Computed properties of C4O2Te4 (P21/c)

C4O2Te4 was modelled from C4O2S4 (P21/c) by replacing S by Te.

How was it computed?
Structure relaxed by HSE06+D3 in the program VASP. Also run on that structure: SCAN (VASP). Relaxed separately: r2SCAN+D3(BJ) (our DFT code).

Computing times, on virtual CPUs of a shared AMD EPYC server
Method | k-points | One run
HSE06+D3 (VASP) | 4×2×2 | not given
r2SCAN+D3(BJ) (our DFT code) | 5×2×2 | 71 s on 1 CPU
SCAN (VASP) | 5×2×2 | not given
TASK (VASP) | 5×2×2 | not given
B3LYP (VASP) | 3×1×1 | not given
One run is the wall time to compute the 20-atom cell from scratch, at fixed geometry with those k-points, plus any analysis of its bands, orbitals and charges, which differs between methods. Semilocal runs correct the energies, forces and stresses of HSE06+D3 (VASP) for a coarse k-mesh, and a single run's time leaves them out.

The cell's proportions changed by 23% as it relaxed. Spin-orbit coupling is left out of the properties listed below, though the crystal holds Te. The formation energy's elemental references include diamond-cubic C. HSE06+D3 (VASP): In tests on layered crystals, this functional mostly had a layer's own lattice within 1%, but put the layers 2 to 3% too far apart. The HSE06+D3 k-mesh is coarse, which can put its gap about 0.05 eV off.

Where are the atoms?
data_C4O2Te4
_symmetry_space_group_name_H-M 'P21/c'
_symmetry_Int_Tables_number 14
_cell_length_a 4.496
_cell_length_b 13.028
_cell_length_c 8.251
_cell_angle_alpha 90
_cell_angle_beta 94.24
_cell_angle_gamma 90
loop_
_atom_site_label
_atom_site_fract_x
_atom_site_fract_y
_atom_site_fract_z
C1 0.5079 0.4537 0.4647
C2 0.1331 0.5725 0.2125
O1 0.0249 0.1031 0.4013
Te1 0.7315 0.1683 0.0842
Te2 0.3184 0.4213 0.2311

What does the calculation predict?
Property | Method and value
Band gap (eV) | HSE06+D3 gives 2.34, r2SCAN+D3(BJ) gives 1.72, SCAN gives 1.76
Formation energy (eV/atom) | r2SCAN+D3(BJ) gives 0.203
Volume per atom (Å³) | HSE06+D3 gives 24.10, r2SCAN+D3(BJ) gives 22.72
Harmonic-mean electron mass (m_e) | HSE06+D3 gives 1.815, SCAN gives 1.887

In HSE06+D3 the conduction edge is mainly Te p and C p. The machine-learned potential MACE-MPA-0+D3(BJ) has no result, as it relaxes the crystal to another structure.

What is known of its stability?
At 0 K, rVV10 in our DFT code finds it unstable against strain. In r2SCAN+D3(BJ) it is unstable against its elements.